Relaxed structures: CsLaS2

In CsLaS2, every La atom was replaced by Sc, Y or Bi. Each began in the structure of CsLaS2, and the atoms and the lattice relaxed within its symmetry.

CsLaS2 (R-3m), relaxed in r2SCAN (VASP):
{"group": "R-3m", "cell": {"a": 4.334, "c": 24.248}, "sites": [["Cs", "3a", 0, 0, 0], ["La", "3b", 0, 0, 0.5], ["S", "6c", 0, 0, 0.2291]]}

CsLaS2 (R-3m), relaxed in BLYP (Quantum ESPRESSO):
{"group": "R-3m", "cell": {"a": 4.433, "c": 24.648}, "sites": [["Cs", "3a", 0, 0, 0], ["La", "3b", 0, 0, 0.5], ["S", "6c", 0, 0, 0.2286]]}

CsLaS2 (R-3m), relaxed in vdW-DF2 (SIESTA):
{"group": "R-3m", "cell": {"a": 4.439, "c": 24.479}, "sites": [["Cs", "3a", 0, 0, 0], ["La", "3b", 0, 0, 0.5], ["S", "6c", 0, 0, 0.2303]]}

CsScS2 (R-3m), relaxed in BLYP (Quantum ESPRESSO):
{"group": "R-3m", "cell": {"a": 3.978, "c": 24.219}, "sites": [["Cs", "3a", 0, 0, 0], ["S", "6c", 0, 0, 0.2238], ["Sc", "3b", 0, 0, 0.5]]}

CsScS2 (R-3m), relaxed in rSCAN (GPAW):
{"group": "R-3m", "cell": {"a": 3.875, "c": 23.857}, "sites": [["Cs", "3a", 0, 0, 0], ["S", "6c", 0, 0, 0.2244], ["Sc", "3b", 0, 0, 0.5]]}

CsScS2 (R-3m), relaxed in vdW-DF2 (SIESTA):
{"group": "R-3m", "cell": {"a": 3.98, "c": 24.178}, "sites": [["Cs", "3a", 0, 0, 0], ["S", "6c", 0, 0, 0.2245], ["Sc", "3b", 0, 0, 0.5]]}

CsYS2 (R-3m), relaxed in r2SCAN (VASP):
{"group": "R-3m", "cell": {"a": 4.088, "c": 24.188}, "sites": [["Cs", "3a", 0, 0, 0], ["S", "6c", 0, 0, 0.2272], ["Y", "3b", 0, 0, 0.5]]}

CsYS2 (R-3m), relaxed in BLYP (Quantum ESPRESSO):
{"group": "R-3m", "cell": {"a": 4.184, "c": 24.527}, "sites": [["Cs", "3a", 0, 0, 0], ["S", "6c", 0, 0, 0.2265], ["Y", "3b", 0, 0, 0.5]]}

CsYS2 (R-3m), relaxed in vdW-DF2 (SIESTA):
{"group": "R-3m", "cell": {"a": 4.186, "c": 24.421}, "sites": [["Cs", "3a", 0, 0, 0], ["S", "6c", 0, 0, 0.2275], ["Y", "3b", 0, 0, 0.5]]}

CsBiS2 (R-3m), relaxed in r2SCAN (VASP):
{"group": "R-3m", "cell": {"a": 4.187, "c": 24.315}, "sites": [["Bi", "3b", 0, 0, 0.5], ["Cs", "3a", 0, 0, 0], ["S", "6c", 0, 0, 0.2301]]}

CsBiS2 (R-3m), relaxed in PBEsol (VASP):
{"group": "R-3m", "cell": {"a": 4.148, "c": 23.907}, "sites": [["Bi", "3b", 0, 0, 0.5], ["Cs", "3a", 0, 0, 0], ["S", "6c", 0, 0, 0.231]]}

CsBiS2 (R-3m), relaxed in BLYP (Quantum ESPRESSO):
{"group": "R-3m", "cell": {"a": 4.331, "c": 24.595}, "sites": [["Bi", "3b", 0, 0, 0.5], ["Cs", "3a", 0, 0, 0], ["S", "6c", 0, 0, 0.2299]]}

CsBiS2 (R-3m), relaxed in vdW-DF2 (SIESTA):
{"group": "R-3m", "cell": {"a": 4.369, "c": 24.455}, "sites": [["Bi", "3b", 0, 0, 0.5], ["Cs", "3a", 0, 0, 0], ["S", "6c", 0, 0, 0.2321]]}

CsYS2 (R-3m), held on the lattice of CsLaS2, relaxed in r2SCAN (VASP):
{"group": "R-3m", "cell": {"a": 4.334, "c": 24.246}, "sites": [["Cs", "3a", 0, 0, 0], ["S", "6c", 0, 0, 0.2243], ["Y", "3b", 0, 0, 0.5]]}

CsYS2 (R-3m), held on the lattice of CsLaS2, relaxed in PBEsol (VASP):
{"group": "R-3m", "cell": {"a": 4.284, "c": 23.79}, "sites": [["Cs", "3a", 0, 0, 0], ["S", "6c", 0, 0, 0.2248], ["Y", "3b", 0, 0, 0.5]]}

CsYS2 (R-3m), held on the lattice of CsLaS2, relaxed in BLYP (Quantum ESPRESSO):
{"group": "R-3m", "cell": {"a": 4.433, "c": 24.648}, "sites": [["Cs", "3a", 0, 0, 0], ["S", "6c", 0, 0, 0.2237], ["Y", "3b", 0, 0, 0.5]]}

CsYS2 (R-3m), held on the lattice of CsLaS2, relaxed in vdW-DF2 (SIESTA):
{"group": "R-3m", "cell": {"a": 4.439, "c": 24.479}, "sites": [["Cs", "3a", 0, 0, 0], ["S", "6c", 0, 0, 0.2251], ["Y", "3b", 0, 0, 0.5]]}
